Cd3ZnSTeSe2 (Amm2)

Cd3ZnSTeSe2 was modelled from Cd3ZnSTe3 (Amm2; itself made from CdTe by substitution) by replacing 66.7% of the Te by Se in an ordered pattern.

Method
We optimised the atoms and lattice with plane-wave PBEsol in VASP, keeping the symmetry. For comparison we relaxed it with the hybrid HSE06 (VASP) and the machine-learned potential PET-OMat-S+D3(BJ).

Computing times, on virtual CPUs of a shared Intel Xeon server
Method | k-points | One run
PBEsol (VASP) | 5×3×3 | 66 s on 1 CPU
B3PW91 (VASP) | 4×2×2 | 1.8 min on 12 CPUs
HSE06 (VASP) | 4×2×2 | 1.7 min on 12 CPUs
PET-OMat-S+D3(BJ) | n/a | under 1 s on 1 CPU
One run is the wall time to compute the 8-atom cell from scratch, at fixed geometry with those k-points, plus any analysis of its bands, orbitals and charges, which differs between methods. Semilocal runs correct the energies, forces and stresses of B3PW91 (VASP) and HSE06 (VASP) for a coarse k-mesh, and a single run's time leaves them out.

Spin-orbit coupling is left out of the properties listed below, though the crystal holds Te. The formation energy's elemental references include the S8 molecule. The HSE06 k-mesh is coarse, which can put its gap about 0.1 eV off.

Structure
The crystal is orthorhombic (Amm2). Its primitive cell in fractional coordinates:
a, b, c = 4.216, 7.398, 7.398 Å; α, β, γ = 70.63°, 90°, 90°
S 0.5 0.1136 0.1136
Zn 0 0.0081 0.0081
Cd 0 0.4856 0.4856
Cd 0.5 0.4809 0.021
Cd 0.5 0.021 0.4809
Se 0 0.1151 0.6474
Se 0 0.6474 0.1151
Te 0.5 0.6283 0.6283

Zn has 2 S at 2.46 and 2 Se at 2.52 Å.

Stability
At 0 K, PBEsol finds no imaginary vibration at the zone centre, though PET-OMat-S+D3(BJ) finds a vibration that is very soft or unstable. Its PBEsol energy of mixing from Cd3ZnSTe3 and Cd3ZnSSe3 in the Amm2 structure is +23 meV/atom.

Properties
Property | PBEsol | HSE06 | PET-OMat-S+D3(BJ)
Band gap (eV) | 0.00 | 0.91 | n/a
Formation energy (eV/atom) | −0.484 | −0.669 | −0.494
Volume per atom (Å³) | 27.21 | 28.05 | 27.63
Bulk modulus (GPa) | 51 | n/a | n/a
Harmonic-mean electron mass (m_e) | n/a | 0.124 | n/a
Harmonic-mean hole mass (m_e) | n/a | 0.28 | n/a

It has no band gap in PBEsol.